Relaxed structures: AlAs

The outermost plane of As on both faces of a (110) film of AlAs was replaced by N, P or Sb. The film has 14 atoms in its cell. They relaxed, at the in-plane lattice that an earlier step gave it.

A (110) film of AlAs, about 14 Å thick, relaxed in PBEsol:
14
Lattice="5.6849 0 0 0 4.0198 0 0 0 25.0517" pbc="T T F"
As 4.353 0 6.29
Al 3.202 2.01 7.017
Al 5.575 0 8.425
As 1.314 2.01 8.535
As 4.199 0 10.497
Al 2.765 2.01 10.539
Al 5.596 0 12.526
As 1.332 2.01 12.526
Al 2.765 2.01 14.513
As 4.199 0 14.555
As 1.314 2.01 16.517
Al 5.575 0 16.626
Al 3.202 2.01 18.035
As 4.353 0 18.762

A (110) film of AlAs, about 14 Å thick, with N for the outermost As, relaxed in PBEsol:
14
Lattice="5.6849 0 0 0 4.0198 0 0 0 25.5193" pbc="T T F"
N 4.06 0 7.442
Al 3.541 2.01 7.481
Al 5.529 0 8.579
As 1.336 2.01 8.621
As 4.216 0 10.724
Al 2.736 2.01 10.731
Al 5.571 0 12.76
As 1.334 2.01 12.76
As 4.216 0 14.795
Al 2.736 2.01 14.788
Al 5.529 0 16.94
As 1.336 2.01 16.898
Al 3.541 2.01 18.038
N 4.06 0 18.077

A (110) film of AlAs, about 14 Å thick, with P for the outermost As, relaxed in PBEsol:
14
Lattice="5.6849 0 0 0 4.0198 0 0 0 25.5193" pbc="T T F"
P 4.308 0 6.672
Al 3.246 2.01 7.287
Al 5.578 0 8.657
As 1.316 2.01 8.753
As 4.201 0 10.73
Al 2.762 2.01 10.77
Al 5.591 0 12.76
As 1.33 2.01 12.76
Al 2.762 2.01 14.75
As 4.201 0 14.789
As 1.316 2.01 16.767
Al 5.578 0 16.863
Al 3.246 2.01 18.232
P 4.308 0 18.847

A (110) film of AlAs, about 14 Å thick, with Sb for the outermost As, relaxed in PBEsol:
14
Lattice="5.6849 0 0 0 4.0198 0 0 0 25.5193" pbc="T T F"
Sb 4.422 0 6.241
Al 3.097 2.01 7.176
Al 5.576 0 8.658
As 1.313 2.01 8.804
As 4.205 0 10.731
Al 2.78 2.01 10.78
Al 5.611 0 12.76
As 1.343 2.01 12.76
Al 2.78 2.01 14.739
As 4.205 0 14.788
As 1.313 2.01 16.715
Al 5.576 0 16.862
Al 3.097 2.01 18.343
Sb 4.422 0 19.278
